Relaxed structures: SrPbHf2O6

In SrPbHf2O6, every Sr atom was replaced by Ca or Ba. Each began in the structure of SrPbHf2O6, and the atoms and the lattice relaxed within its symmetry.

CaPbHf2O6 (P4/mmm), unstable to distortion according to a learned potential, relaxed in PBEsol (GPAW):
{"group": "P4/mmm", "cell": {"a": 4.101, "c": 8.209}, "sites": [["Ca", "1a", 0, 0, 0], ["Hf", "2h", 0.5, 0.5, 0.2473], ["O", "1c", 0.5, 0.5, 0], ["O", "1d", 0.5, 0.5, 0.5], ["O", "4i", 0, 0.5, 0.2404], ["Pb", "1b", 0, 0, 0.5]]}

BaPbHf2O6 (P4/mmm), unstable to distortion according to a learned potential, relaxed in PBE (VASP):
{"group": "P4/mmm", "cell": {"a": 4.17, "c": 8.335}, "sites": [["Ba", "1a", 0, 0, 0], ["Hf", "2h", 0.5, 0.5, 0.2527], ["O", "1c", 0.5, 0.5, 0], ["O", "1d", 0.5, 0.5, 0.5], ["O", "4i", 0, 0.5, 0.2518], ["Pb", "1b", 0, 0, 0.5]]}

CaPbHf2O6 (P4/mmm), held on the lattice of SrPbHf2O6, relaxed in PBEsol (GPAW):
{"group": "P4/mmm", "cell": {"a": 4.119, "c": 8.241}, "sites": [["Ca", "1a", 0, 0, 0], ["Hf", "2h", 0.5, 0.5, 0.2472], ["O", "1c", 0.5, 0.5, 0], ["O", "1d", 0.5, 0.5, 0.5], ["O", "4i", 0, 0.5, 0.2406], ["Pb", "1b", 0, 0, 0.5]]}

CaPbHf2O6 (P4/mmm), held on the lattice of SrPbHf2O6, relaxed in PBE (VASP):
{"group": "P4/mmm", "cell": {"a": 4.141, "c": 8.286}, "sites": [["Ca", "1a", 0, 0, 0], ["Hf", "2h", 0.5, 0.5, 0.2468], ["O", "1c", 0.5, 0.5, 0], ["O", "1d", 0.5, 0.5, 0.5], ["O", "4i", 0, 0.5, 0.2407], ["Pb", "1b", 0, 0, 0.5]]}
